Relaxed structures: InAl2N3

Films of InAl2N3 were cut with (010) or (100) faces. Each has the bulk's composition, and bare surfaces. Indices refer to the conventional cell of the ordered crystal (Imm2). The in-plane lattice was held at the bulk's, and all atoms relaxed.

InAl2N3 (Imm2), relaxed in HSE06 (our DFT code):
{"group": "Imm2", "cell": {"a": 3.21, "b": 9.697, "c": 4.567}, "sites": [["Al", "4d", 0, 0.1703, 0.0013], ["In", "2b", 0, 0.5, 0.0027], ["N", "2a", 0, 0, 0.1977], ["N", "4d", 0, 0.3174, 0.2735]]}

InAl2N3 (Imm2), relaxed in TM (VASP):
{"group": "Imm2", "cell": {"a": 3.207, "b": 9.722, "c": 4.576}, "sites": [["Al", "4d", 0, 0.1705, 0.9991], ["In", "2b", 0, 0.5, 0.9957], ["N", "2a", 0, 0, 0.8069], ["N", "4d", 0, 0.3159, 0.7246]]}

The (010) surface of InAl2N3 (Imm2), 14.6 Å film, relaxed in HSE06 (our DFT code):
18
Lattice="4.5663 0 0 0 3.212 0 0 0 26.2684" pbc="T T F"
N 1.327 0 6.549
Al 2.075 1.606 6.838
In 0.013 0 8.249
N 3.225 1.606 8.289
Al 2.304 1.606 9.95
N 1.267 0 10.051
N 3.554 1.606 11.365
Al 0.028 0 11.479
N 0.922 0 13.134
In 2.315 1.606 13.134
Al 0.028 0 14.79
N 3.554 1.606 14.903
N 1.267 0 16.217
Al 2.304 1.606 16.318
In 0.013 0 18.019
N 3.225 1.606 17.98
Al 2.075 1.606 19.431
N 1.327 0 19.719

The (010) surface of InAl2N3 (Imm2), 14.6 Å film, relaxed in PBEsol (our DFT code):
18
Lattice="4.575 0 0 0 3.216 0 0 0 26.2684" pbc="T T F"
N 1.315 0 6.52
Al 2.076 1.608 6.823
In 0.019 0 8.239
N 3.231 1.608 8.278
Al 2.309 1.608 9.943
N 1.273 0 10.046
N 3.564 1.608 11.36
Al 0.029 0 11.475
N 0.926 0 13.134
In 2.324 1.608 13.134
Al 0.029 0 14.793
N 3.564 1.608 14.908
N 1.273 0 16.222
Al 2.309 1.608 16.325
In 0.019 0 18.029
N 3.231 1.608 17.99
Al 2.076 1.608 19.445
N 1.315 0 19.749

The (010) surface of InAl2N3 (Imm2), 14.6 Å film, relaxed in r2SCAN (our DFT code):
18
Lattice="4.5801 0 0 0 3.2115 0 0 0 26.2684" pbc="T T F"
N 1.331 0 6.531
Al 2.083 1.606 6.823
In 0.015 0 8.239
N 3.227 1.606 8.281
Al 2.311 1.606 9.945
N 1.274 0 10.052
N 3.568 1.606 11.356
Al 0.028 0 11.475
N 0.918 0 13.134
In 2.325 1.606 13.134
Al 0.028 0 14.793
N 3.568 1.606 14.912
N 1.274 0 16.217
Al 2.311 1.606 16.323
In 0.015 0 18.029
N 3.227 1.606 17.988
Al 2.083 1.606 19.446
N 1.331 0 19.737

The (010) surface of InAl2N3 (Imm2), 14.6 Å film, relaxed in TM (VASP):
18
Lattice="4.5748 0 0 0 3.2072 0 0 0 26.2684" pbc="T T F"
N 1.31 0 6.495
Al 2.072 1.604 6.819
In 0.027 0 8.244
N 3.213 1.604 8.278
Al 2.311 1.604 9.944
N 1.283 0 10.062
N 3.574 1.604 11.346
Al 0.031 0 11.474
N 0.907 0 13.134
In 2.331 1.604 13.134
Al 0.031 0 14.794
N 3.574 1.604 14.923
N 1.283 0 16.206
Al 2.311 1.604 16.325
In 0.027 0 18.025
N 3.213 1.604 17.99
Al 2.072 1.604 19.45
N 1.31 0 19.774

The (100) surface of InAl2N3 (Imm2), 9.6 Å film, relaxed in HSE06 (our DFT code):
36
Lattice="4.5663 0 0 0 9.6931 0 0 0 21.0399" pbc="T T F"
N 3.069 4.847 6.422
In 2.47 0 6.56
N 3.469 1.779 6.578
N 3.469 7.914 6.578
Al 2.44 3.223 6.776
Al 2.44 6.47 6.776
N 0.907 0 8.033
In 4.56 4.847 7.98
Al 4.556 1.637 8.091
N 1.197 3.085 8.148
N 1.197 6.608 8.148
Al 4.556 8.056 8.091
In 2.268 0 9.724
N 3.516 1.762 9.718
Al 2.276 3.201 9.744
N 3.189 4.847 9.688
Al 2.276 6.492 9.744
N 3.516 7.931 9.718
Al 4.559 1.646 11.296
N 1.233 3.085 11.321
In 4.551 4.847 11.316
N 1.233 6.608 11.321
Al 4.559 8.047 11.296
N 0.906 0 11.352
N 3.48 1.761 12.892
Al 2.273 3.209 12.949
Al 2.273 6.484 12.949
N 3.48 7.932 12.892
N 3.19 4.847 13.007
In 2.276 0 13.06
Al 0.157 1.624 14.263
Al 0.157 8.069 14.263
N 1.186 3.068 14.462
In 0.187 4.847 14.48
N 1.186 6.626 14.462
N 0.786 0 14.618

The (100) surface of InAl2N3 (Imm2), 9.6 Å film, relaxed in PBEsol (our DFT code):
36
Lattice="4.575 0 0 0 9.7182 0 0 0 21.0399" pbc="T T F"
N 3.086 4.859 6.396
In 2.479 0 6.566
N 3.485 1.784 6.56
N 3.485 7.934 6.56
Al 2.444 3.232 6.764
Al 2.444 6.487 6.764
N 0.904 0 8.035
In 4.564 4.859 7.974
Al 4.561 1.642 8.088
N 1.197 3.094 8.143
N 1.197 6.625 8.143
Al 4.561 8.076 8.088
In 2.274 0 9.725
N 3.522 1.768 9.718
Al 2.277 3.209 9.741
N 3.192 4.859 9.686
Al 2.277 6.509 9.741
N 3.522 7.95 9.718
Al 4.565 1.65 11.299
N 1.234 3.091 11.322
In 4.561 4.859 11.315
N 1.234 6.627 11.322
Al 4.565 8.068 11.299
N 0.904 0 11.354
N 3.484 1.766 12.897
N 3.484 7.953 12.897
Al 2.273 3.217 12.952
N 3.191 4.859 13.005
Al 2.273 6.501 12.952
In 2.276 0 13.066
Al 0.157 1.627 14.275
Al 0.157 8.091 14.275
N 1.198 3.075 14.48
In 0.191 4.859 14.474
N 1.198 6.643 14.48
N 0.798 0 14.644

The (100) surface of InAl2N3 (Imm2), 9.6 Å film, relaxed in r2SCAN (our DFT code):
36
Lattice="4.5801 0 0 0 9.7153 0 0 0 21.0399" pbc="T T F"
N 3.07 4.858 6.416
In 2.475 0 6.555
N 3.482 1.787 6.579
N 3.482 7.928 6.579
Al 2.444 3.229 6.768
Al 2.444 6.486 6.768
N 0.903 0 8.037
In 4.574 4.858 7.973
Al 4.571 1.641 8.091
N 1.203 3.087 8.146
N 1.203 6.628 8.146
Al 4.571 8.074 8.091
In 2.28 0 9.726
N 3.531 1.772 9.719
Al 2.284 3.207 9.743
N 3.192 4.858 9.686
Al 2.284 6.508 9.743
N 3.531 7.944 9.719
Al 4.574 1.65 11.297
N 1.241 3.086 11.32
In 4.57 4.858 11.313
N 1.241 6.629 11.32
Al 4.574 8.065 11.297
N 0.902 0 11.354
N 3.493 1.77 12.894
Al 2.281 3.216 12.949
Al 2.281 6.499 12.949
N 3.493 7.945 12.894
N 3.193 4.858 13.003
In 2.284 0 13.067
Al 0.154 1.629 14.272
Al 0.154 8.087 14.272
N 1.192 3.071 14.461
In 0.185 4.858 14.485
N 1.192 6.645 14.461
N 0.78 0 14.624

The (100) surface of InAl2N3 (Imm2), 9.6 Å film, relaxed in TM (VASP):
36
Lattice="4.5748 0 0 0 9.7225 0 0 0 21.0399" pbc="T T F"
N 3.063 4.861 6.382
In 2.483 0 6.577
N 3.502 1.796 6.558
N 3.502 7.926 6.558
Al 2.444 3.23 6.771
Al 2.444 6.492 6.771
N 0.886 0 8.04
In 4.564 4.861 7.963
Al 4.558 1.645 8.095
N 1.203 3.082 8.148
N 1.203 6.64 8.148
Al 4.558 8.078 8.095
In 2.274 0 9.732
N 3.528 1.781 9.72
Al 2.277 3.209 9.74
N 3.172 4.861 9.679
Al 2.277 6.514 9.74
N 3.528 7.941 9.72
Al 4.564 1.653 11.3
N 1.241 3.08 11.319
In 4.561 4.861 11.308
N 1.241 6.642 11.319
Al 4.564 8.07 11.3
N 0.885 0 11.361
N 3.49 1.779 12.892
Al 2.271 3.216 12.945
Al 2.271 6.506 12.945
N 3.49 7.943 12.892
N 3.173 4.861 12.999
In 2.277 0 13.077
Al 0.157 1.631 14.268
Al 0.157 8.091 14.268
N 1.215 3.065 14.482
In 0.196 4.861 14.463
N 1.215 6.657 14.482
N 0.776 0 14.658
